Computed properties of MnFeTi4O8 (F-43m)

MnFeTi4O8 was modelled from MnTi2O4 (Fd-3m) by replacing 50% of the Mn by Fe in an ordered pattern.

How was it computed?
Structure relaxed by PBEsol in the program VASP. Relaxed separately: the machine-learned potential MACE-MPA-0.

Computing times, on virtual CPUs of a shared server
Method | k-points | One run
PBEsol (VASP) | 7×7×7 | 3.2 min on 8 CPUs
LAK (VASP) | 7×7×7 | 32 min on 6 CPUs
MACE-MPA-0 | n/a | under 1 s on 1 CPU
One run is the wall time to compute the 14-atom cell from scratch, at fixed geometry with those k-points, plus any analysis of its bands, orbitals and charges, which differs between methods.

The density of states is a broadened average over interpolated bands, and can be 20% or more from the value at the Fermi level itself. PBEsol often misses the gap of magnetic compounds like this one. The formation energy's elemental references include antiferromagnetic fcc Mn. Bulk MnFeTi4O8 was computed with parallel spins. At its relaxed geometry under PBEsol, one antiparallel start ends within 15 meV per magnetic atom, so the true order is left open.

What does the calculation predict?
Formation energy (eV/atom): PBEsol gives −2.504
Spin moment per atom (μB): PBEsol gives 0.48
Volume per atom (Å³): PBEsol gives 10.71, MACE-MPA-0 gives 11.67
Bulk modulus (GPa): MACE-MPA-0 gives 151
Density of states within 0.4 eV of E_F (states/eV per atom): PBEsol gives 0.63

It has no band gap in PBEsol, and the states at the Fermi level are mainly Ti d and Fe d.

What is known of its stability?
At 0 K, MACE-MPA-0 finds no imaginary vibration at the zone centre.

Where are the atoms?
The crystal is cubic, F-43m (No. 216), with a = 8.433 Å. Its sites are O 16e (0.136, 0.136, 0.636), 16e (0.117, 0.117, 0.117); Ti 16e (0.123, 0.123, 0.877); Fe 4c (1/4, 1/4, 1/4); Mn 4b (0, 0, 1/2).